Relaxed structures: NbAs

Films of NbAs with (100) faces were cut to different thicknesses. Each has the bulk's composition, and bare surfaces. The in-plane lattice was held at the bulk's, and all atoms relaxed.

The (100) surface of NbAs (I41md), 3.4 Å film, relaxed in PBEsol (GPAW):
8
Lattice="3.4407 0 0 0 11.5749 0 0 0 14.7203" pbc="T T F"
As 0 7.462 4.897
Nb 1.72 8.579 6.51
Nb 0 6.365 7.102
As 0 10.397 7.111
Nb 1.72 0.577 7.618
As 1.72 4.61 7.61
Nb 0 2.792 8.211
As 1.72 1.675 9.823

The (100) surface of NbAs (I41md), 5.2 Å film, relaxed in PBEsol (GPAW):
12
Lattice="3.4407 0 0 0 11.5749 0 0 0 16.4406" pbc="T T F"
As 1.72 4.689 6.431
Nb 0 2.727 6.494
Nb 1.72 0.32 6.58
As 0 7.623 6.574
As 1.72 2.137 8.22
Nb 0 5.644 8.22
Nb 1.72 8.645 8.22
As 0 10.753 8.22
Nb 1.72 0.32 9.86
Nb 0 2.727 9.947
As 0 7.623 9.867
As 1.72 4.689 10.009

The (100) surface of NbAs (I41md), 8.6 Å film, relaxed in PBEsol (GPAW):
20
Lattice="3.4407 0 0 0 11.5749 0 0 0 19.8813" pbc="T T F"
As 0 7.691 6.45
As 1.72 4.633 6.479
Nb 1.72 0.278 6.571
Nb 0 2.716 6.57
Nb 0 5.783 8.123
As 0 10.659 8.146
Nb 1.72 8.636 8.197
As 1.72 1.987 8.328
Nb 0 2.993 9.941
As 1.72 4.935 9.941
As 0 7.703 9.941
Nb 1.72 11.533 9.941
As 1.72 1.987 11.553
Nb 1.72 8.636 11.684
As 0 10.659 11.735
Nb 0 5.783 11.758
Nb 1.72 0.278 13.31
Nb 0 2.716 13.311
As 1.72 4.633 13.402
As 0 7.691 13.432
